Relaxed structures: Ca2LaAl9

In Ca2LaAl9, every Ca atom was replaced by Sc or Sr. Each began in the structure of Ca2LaAl9, and the atoms and the lattice relaxed within its symmetry.

Ca2LaAl9 (R-3m), relaxed in LDA (VASP):
{"group": "R-3m", "cell": {"a": 5.566, "c": 26.396}, "sites": [["Al", "3b", 0, 0, 0.5], ["Al", "6c", 0, 0, 0.3353], ["Al", "18h", 0.0052, 0.5026, 0.9173], ["Ca", "6c", 0, 0, 0.1418], ["La", "3a", 0, 0, 0]]}

Sc2LaAl9 (R-3m), relaxed in PBEsol (our DFT code):
{"group": "R-3m", "cell": {"a": 5.468, "c": 25.884}, "sites": [["Al", "3b", 0, 0, 0.5], ["Al", "6c", 0, 0, 0.3356], ["Al", "18h", 0.0079, 0.5039, 0.9134], ["La", "3a", 0, 0, 0], ["Sc", "6c", 0, 0, 0.1424]]}

Sc2LaAl9 (R-3m), relaxed in LDA (VASP):
{"group": "R-3m", "cell": {"a": 5.427, "c": 25.682}, "sites": [["Al", "3b", 0, 0, 0.5], ["Al", "6c", 0, 0, 0.3357], ["Al", "18h", 0.0081, 0.5041, 0.9133], ["La", "3a", 0, 0, 0], ["Sc", "6c", 0, 0, 0.1424]]}

Sr2LaAl9 (R-3m), relaxed in PBEsol (our DFT code):
{"group": "R-3m", "cell": {"a": 5.71, "c": 27.003}, "sites": [["Al", "3b", 0, 0, 0.5], ["Al", "6c", 0, 0, 0.3349], ["Al", "18h", 0.0041, 0.5021, 0.9198], ["La", "3a", 0, 0, 0], ["Sr", "6c", 0, 0, 0.1417]]}

Sr2LaAl9 (R-3m), relaxed in LDA (VASP):
{"group": "R-3m", "cell": {"a": 5.665, "c": 26.791}, "sites": [["Al", "3b", 0, 0, 0.5], ["Al", "6c", 0, 0, 0.335], ["Al", "18h", 0.0043, 0.5022, 0.9196], ["La", "3a", 0, 0, 0], ["Sr", "6c", 0, 0, 0.1418]]}

Sr2LaAl9 (R-3m), held on the lattice of Ca2LaAl9, relaxed in r2SCAN (our DFT code):
{"group": "R-3m", "cell": {"a": 5.644, "c": 26.716}, "sites": [["Al", "3b", 0, 0, 0.5], ["Al", "6c", 0, 0, 0.3348], ["Al", "18h", 0.0036, 0.5018, 0.9199], ["La", "3a", 0, 0, 0], ["Sr", "6c", 0, 0, 0.1422]]}

Sr2LaAl9 (R-3m), held on the lattice of Ca2LaAl9, relaxed in PBEsol (our DFT code):
{"group": "R-3m", "cell": {"a": 5.612, "c": 26.626}, "sites": [["Al", "3b", 0, 0, 0.5], ["Al", "6c", 0, 0, 0.3348], ["Al", "18h", 0.0039, 0.5019, 0.9194], ["La", "3a", 0, 0, 0], ["Sr", "6c", 0, 0, 0.142]]}

Sr2LaAl9 (R-3m), held on the lattice of Ca2LaAl9, relaxed in LDA (VASP):
{"group": "R-3m", "cell": {"a": 5.566, "c": 26.397}, "sites": [["Al", "3b", 0, 0, 0.5], ["Al", "6c", 0, 0, 0.3348], ["Al", "18h", 0.0041, 0.502, 0.9193], ["La", "3a", 0, 0, 0], ["Sr", "6c", 0, 0, 0.142]]}
